La2Au4ZnCd3 (C222)

This crystal was derived from LaAu2Zn2 (I4/mmm) by replacing 75% of the Zn by Cd in an ordered pattern.

r2SCAN: meta-GGA DFT (our DFT code), gave the structure
PBEsol: plane-wave DFT (our DFT code), relaxed for itself
MACE-MPA-0: machine-learned potential, relaxed for itself

Computing times, on virtual CPUs of a shared AMD EPYC server
Method | k-points | One run
r2SCAN (our DFT code) | 6×5×6 | 1.8 min on 1 CPU
PBEsol (our DFT code) | 6×5×6 | 76 s on 1 CPU
OFR2 (VASP) | 6×5×6 | not given
r2SCAN+D3(BJ)-ATM (our DFT code) | 6×5×6 | 79 s on 1 CPU
MACE-MPA-0 | n/a | under 1 s on 1 CPU
One run is the wall time to compute the 10-atom cell from scratch, at fixed geometry with those k-points, plus any analysis of its bands, orbitals and charges, which differs between methods.

The density of states is a broadened average over interpolated bands, and can be 20% or more from the value at the Fermi level itself.

The crystal is orthorhombic, C222 (No. 21), with a = 5.934 Å, b = 12.952 Å, c = 5.934 Å. Its sites are Cd 2d (0, 0, 1/2), 2b (0, 1/2, 0), 2c (0, 1/2, 1/2); Zn 2a (0, 0, 0); La 4k (1/4, 1/4, 0.744); Au 8l (0.236, 0.1436, 0.235).

Property | r2SCAN | PBEsol | MACE-MPA-0
Formation energy (eV/atom) | −0.604 | −0.530 | −0.543
Volume per atom (Å³) | 22.80 | 22.08 | 23.34
Density of states within 0.4 eV of E_F (states/eV per atom) | 0.50 | 0.51 | n/a

It has no band gap in r2SCAN.

At 0 K, r2SCAN finds no imaginary vibration at the zone centre, though MACE-MPA-0 finds almost no stiffness against one strain. Its r2SCAN energy of mixing from LaAu2Zn2 and LaAu2Cd2 in the I4/mmm structure is +9 meV/atom.